Orthorhombic YAlS3 from first principles

YAlS3 was built from YAlO3 (Imma; itself made from LaAlO3 by substitution) by replacing O by S.

VASP relaxed the cell in PBEsol, with PBE PAW potentials (Al, S, Y_sv), a 520 eV cutoff, Gaussian smearing of 0.02 eV. That geometry also served for the hybrid HSE06@PBE (GPAW). A copy was also relaxed with the machine-learned potential SevenNet-0.

Computing times, on virtual CPUs of a shared server
Method | k-points | One run
PBEsol (VASP) | 6×6×6 | not given
HSE06@PBE (GPAW) | 3×3×3 | 3.4 min on 4 CPUs
SevenNet-0 | n/a | under 1 s on 1 CPU
One run is the wall time to compute the 10-atom cell from scratch, at fixed geometry with those k-points, plus any analysis of its bands, orbitals and charges, which differs between methods.

A machine-learned potential finds that this structure, once disturbed, distorts and gains at least 54 meV per atom. The formation energy's elemental references include the S8 molecule.

The crystal is orthorhombic (Imma). Its primitive cell in POSCAR format:
YAlS3
1.0
-3.2093 4.6804 3.2313
3.2093 -4.6804 3.2313
3.2093 4.6804 -3.2313
S Al Y
6 2 2
Direct
0.817 0.5 0.817
0.817 0 0.317
0.183 0.5 0.183
0.183 0 0.683
0.3662 0.6162 0.75
0.6338 0.3838 0.25
0.5 0.5 0
0 0.5 0.5
0.7838 0.0338 0.75
0.2162 0.9662 0.25

Y has 5 S at 2.70 to 2.73 Å; Al has 6 S at 2.36 to 2.46 Å.

Property | Method and value
Band gap (eV) | PBEsol gives 1.16, HSE06@PBE gives 2.19
Formation energy (eV/atom) | PBEsol gives −1.500, SevenNet-0 gives −1.430
Volume per atom (Å³) | PBEsol gives 19.41, SevenNet-0 gives 20.30
Harmonic-mean electron mass (m_e) | PBEsol gives 0.815
Harmonic-mean hole mass (m_e) | PBEsol gives 0.59

In PBEsol the gap is direct; the valence edge is mainly S p; the conduction edge is mainly Y d and Al s.

At 0 K, SevenNet-0 finds it unstable against strain.